Relaxed structures: Co2ZrSi2

Films of Co2ZrSi2 with (100) faces were cut to different thicknesses. Each has the bulk's composition, and bare surfaces. Indices refer to the conventional cell of the ordered crystal (I4/mmm). The in-plane lattice was held at the bulk's, and all atoms relaxed.

The (100) surface of Co2ZrSi2 (I4/mmm), 3.7 Å film, relaxed in PBEsol (VASP):
10
Lattice="3.7046 0 0 0 9.5833 0 0 0 14.8525" pbc="T T F"
Si 1.852 1.33 6.206
Si 1.852 8.253 6.206
Co 0 2.465 6.589
Co 0 7.119 6.589
Zr 1.852 4.792 7.174
Zr 0 0 7.678
Co 1.852 2.327 8.263
Co 1.852 7.256 8.263
Si 0 3.462 8.647
Si 0 6.122 8.647

The (100) surface of Co2ZrSi2 (I4/mmm), 7.4 Å film, relaxed in PBEsol (VASP):
20
Lattice="3.7046 0 0 0 9.5833 0 0 0 18.5576" pbc="T T F"
Si 1.852 1.25 6.355
Si 1.852 8.334 6.355
Co 0 2.43 6.558
Co 0 7.153 6.558
Zr 1.852 4.792 6.742
Zr 0 0 8.222
Co 1.852 2.386 8.333
Co 1.852 7.197 8.333
Si 0 3.619 8.405
Si 0 5.964 8.405
Si 1.852 1.172 10.153
Co 0 2.405 10.224
Co 0 7.178 10.224
Si 1.852 8.411 10.153
Zr 1.852 4.792 10.336
Zr 0 0 11.816
Co 1.852 2.362 11.999
Co 1.852 7.221 11.999
Si 0 3.542 12.203
Si 0 6.041 12.203
